Monoclinic AlB3Sb3As from first principles

AlB3Sb3As was derived from AlB3As4 (Cm; itself made from BAs by substitution) by replacing 75% of the As by Sb in an ordered pattern.

Structure relaxed by r2SCAN in our DFT code. Also run on that structure: the hybrid HSE06 (our DFT code). Relaxed separately: PBEsol (our DFT code) and the machine-learned potential PET-OMat-S.

Computing times, on virtual CPUs of a shared Intel Xeon server
Method | k-points | One run
r2SCAN (our DFT code) | 11×11×6 | 2.5 min on 2 CPUs
r2SCAN (VASP) | 11×11×6 | not given
PBEsol (our DFT code) | 11×11×6 | 3.2 min on 1 CPU
HSE06 (our DFT code) | 6×6×4 | 2.8 min on 2 CPUs
PET-OMat-S | n/a | under 1 s on 1 CPU
One run is the wall time to compute the 8-atom cell from scratch, at fixed geometry with those k-points, plus any analysis of its bands, orbitals and charges, which differs between methods.

Spin-orbit coupling is left out of the properties listed below, though the crystal holds Sb. The density of states is a broadened average over interpolated bands, and can be 20% or more from the value at the Fermi level itself.

The crystal is monoclinic, Cm (No. 8), with a = 12.620 Å, b = 3.763 Å, c = 6.645 Å, β = 99.8°. Its sites are B 2a (0.6947, 0, 0.573), 2a (0.4441, 0, 0.828), 2a (0.1720, 0, 0.047); Al 2a (0.9377, 0, 0.295); As 2a (0.0039, 0, 0.977); Sb 2a (0.7282, 0, 0.239), 2a (0.5123, 0, 0.536), 2a (0.2571, 0, 0.756).

Property | Method and value
Band gap (eV) | r2SCAN gives 0.08, HSE06 gives 0.49, PBEsol gives 0.00
Formation energy (eV/atom) | r2SCAN gives 0.238, PBEsol gives 0.307, PET-OMat-S gives 0.305
Volume per atom (Å³) | r2SCAN gives 19.44, PBEsol gives 19.11, PET-OMat-S gives 19.75
Bulk modulus (GPa) | PET-OMat-S gives 83
Density of states within 0.4 eV of E_F (states/eV per atom) | PBEsol gives 0.09

At 0 K, PET-OMat-S finds no imaginary vibration in a supercell of 64 atoms. In r2SCAN it is unstable against its elements.